Computed properties of Co4Ga3Pb (P4/mmm)

Co4Ga3Pb was modelled from Co4Ga3Ge (P4/mmm) by replacing Ge by Pb.

How was it computed?
Structure relaxed by PBEsol in the program VASP. Also run on that structure: OFR2 (VASP). Relaxed separately: the machine-learned potential PET-OMat-S.

Computing times, on virtual CPUs of a shared Intel Xeon server
Method | k-points | One run
PBEsol (VASP) | 14×14×4 | not given
OFR2 (VASP) | 14×14×4 | not given
r2SCAN (VASP) | 14×14×4 | not given
PET-OMat-S | n/a | under 1 s on 1 CPU
PBEsol+DMFT (w2dynamics) | 16×16×4 | 9.9 min on 8 CPUs
One run is the wall time to compute the 8-atom cell from scratch, at fixed geometry with those k-points, plus any analysis of its bands, orbitals and charges, which differs between methods. DMFT's k-points and times are for primitive cells, which can have fewer atoms, and one run covers its bands and all the iterations of its loop.

A machine-learned potential finds that this structure, once disturbed, distorts and gains at least 57 meV per atom. The anisotropy is the energy with the spins across an axis, as a mean over such directions, less that with them along it. Here that axis is the crystal's main axis of symmetry. It is the spin-orbit part alone, with no dipolar or shape energy, for a perfectly ordered crystal at 0 K, from the magnetic force theorem on a finer k-mesh than the one listed (in the first method, 22×22×6). In tests on 17 metals, PBEsol gave the measured sign for 16, but came within a factor of two for only 10. OFR2 is an orbital-free form of r2SCAN, made for metals, which takes the density's Laplacian in place of the kinetic energy density. The spins were started parallel, and another order may lie lower.

Where are the atoms?
The crystal is tetragonal (P4/mmm). Its primitive cell in POSCAR format:
Co4Ga3Pb
1.0
2.9254 0 0
0 2.9254 0
0 0 12.0316
Co Ga Pb
4 3 1
Direct
0 0 0.1138
0 0 0.8862
0 0 0.3401
0 0 0.6599
0.5 0.5 0
0.5 0.5 0.2316
0.5 0.5 0.7684
0.5 0.5 0.5

What does the calculation predict?
Property | PBEsol | PET-OMat-S | OFR2
Formation energy (eV/atom) | −0.064 | −0.003 | n/a
Spin moment per atom (μB) | 0.10 | n/a | 0.09
Volume per atom (Å³) | 12.87 | 13.52 | n/a
Magnetocrystalline anisotropy (positive for an easy axis), in meV/atom | −0.052 | n/a | n/a

It has no band gap in PBEsol, and the states at the Fermi level are mainly Co d. r2SCAN in the program VASP disagrees on the spin moment per atom, giving 0.31 μB. Dynamical mean-field theory (PBEsol+DMFT in w2dynamics; U = 7.3 eV and J = 0.88 eV on Co d) describes the paramagnet at 600 K. Such results depend on U and J. The paramagnet is a Fermi liquid. It has a mass enhancement of 1.6 and no large unscreened d moment.

What is known of its stability?
At 0 K, PET-OMat-S finds it unstable against strain.